Relaxed structures: TiMoS2Se2

In TiMoS2Se2, every Mo atom was replaced by W or Re. Each began in the structure of TiMoS2Se2, and the atoms and the lattice relaxed within its symmetry.

TiWS2Se2 (P-6m2), relaxed in PBE+D3(BJ) (GPAW):
{"group": "P-6m2", "cell": {"a": 3.291, "c": 12.13}, "sites": [["S", "2h", "1/3", "2/3", 0.1243], ["Se", "2i", "2/3", "1/3", 0.3615], ["Ti", "1e", "2/3", "1/3", 0], ["W", "1d", "1/3", "2/3", 0.5]]}

TiReS2Se2 (P-6m2), spin-polarized, unstable to distortion according to a learned potential, relaxed in PBE+D3(BJ) (GPAW):
{"group": "P-6m2", "cell": {"a": 3.307, "c": 11.709}, "sites": [["Re", "1d", "1/3", "2/3", 0.5], ["S", "2h", "1/3", "2/3", 0.1281], ["Se", "2i", "2/3", "1/3", 0.36], ["Ti", "1e", "2/3", "1/3", 0]]}
